Relaxed structures: AlN

Biaxial strain was applied to AlN in the (0001) plane. Positive strain is tensile. The atoms and the rest of the lattice relaxed, so that the only stress is the imposed one.

AlN (P63mc), relaxed in PBEsol (VASP):
{"group": "P6_3mc", "cell": {"a": 3.114, "c": 4.984}, "sites": [["Al", "2b", "1/3", "2/3", 0.999], ["N", "2b", "1/3", "2/3", 0.381]]}

AlN (P63mc), -0.75% biaxial strain in the (0001) plane, relaxed in PBEsol (VASP):
{"group": "P6_3mc", "cell": {"a": 3.09, "c": 5.006}, "sites": [["Al", "2b", "1/3", "2/3", 0.0001], ["N", "2b", "1/3", "2/3", 0.3799]]}

AlN (P63mc), -0.75% biaxial strain in the (0001) plane, relaxed in LDA (GPAW):
{"group": "P6_3mc", "cell": {"a": 3.071, "c": 4.976}, "sites": [["Al", "2b", "1/3", "2/3", 0.0002], ["N", "2b", "1/3", "2/3", 0.3798]]}

AlN (P63mc), -1.5% biaxial strain in the (0001) plane, relaxed in PBEsol (VASP):
{"group": "P6_3mc", "cell": {"a": 3.067, "c": 5.027}, "sites": [["Al", "2b", "1/3", "2/3", 0.0012], ["N", "2b", "1/3", "2/3", 0.3788]]}

AlN (P63mc), -1.5% biaxial strain in the (0001) plane, relaxed in LDA (GPAW):
{"group": "P6_3mc", "cell": {"a": 3.048, "c": 4.998}, "sites": [["Al", "2b", "1/3", "2/3", 0.0013], ["N", "2b", "1/3", "2/3", 0.3787]]}

AlN (P63mc), -1.5% biaxial strain in the (0001) plane, relaxed in AM05 (SIESTA):
{"group": "P6_3mc", "cell": {"a": 3.07, "c": 5.034}, "sites": [["Al", "2b", "1/3", "2/3", 0.0014], ["N", "2b", "1/3", "2/3", 0.3786]]}

AlN (P63mc), -2.25% biaxial strain in the (0001) plane, relaxed in PBEsol (VASP):
{"group": "P6_3mc", "cell": {"a": 3.044, "c": 5.048}, "sites": [["Al", "2b", "1/3", "2/3", 0.0023], ["N", "2b", "1/3", "2/3", 0.3777]]}

AlN (P63mc), -2.25% biaxial strain in the (0001) plane, relaxed in LDA (GPAW):
{"group": "P6_3mc", "cell": {"a": 3.025, "c": 5.019}, "sites": [["Al", "2b", "1/3", "2/3", 0.0024], ["N", "2b", "1/3", "2/3", 0.3776]]}

AlN (P63mc), -2.25% biaxial strain in the (0001) plane, relaxed in AM05 (SIESTA):
{"group": "P6_3mc", "cell": {"a": 3.047, "c": 5.054}, "sites": [["Al", "2b", "1/3", "2/3", 0.0025], ["N", "2b", "1/3", "2/3", 0.3775]]}

AlN (P63mc), -2.25% biaxial strain in the (0001) plane, other dimensions held, relaxed in PBEsol (VASP):
{"group": "P6_3mc", "cell": {"a": 3.044, "c": 4.984}, "sites": [["Al", "2b", "1/3", "2/3", 0.0012], ["N", "2b", "1/3", "2/3", 0.3788]]}

AlN (P63mc), -2.25% biaxial strain in the (0001) plane, other dimensions held, relaxed in LDA (GPAW):
{"group": "P6_3mc", "cell": {"a": 3.025, "c": 4.954}, "sites": [["Al", "2b", "1/3", "2/3", 0.0013], ["N", "2b", "1/3", "2/3", 0.3787]]}

AlN (P63mc), -2.25% biaxial strain in the (0001) plane, other dimensions held, relaxed in AM05 (SIESTA):
{"group": "P6_3mc", "cell": {"a": 3.047, "c": 4.992}, "sites": [["Al", "2b", "1/3", "2/3", 0.0014], ["N", "2b", "1/3", "2/3", 0.3786]]}
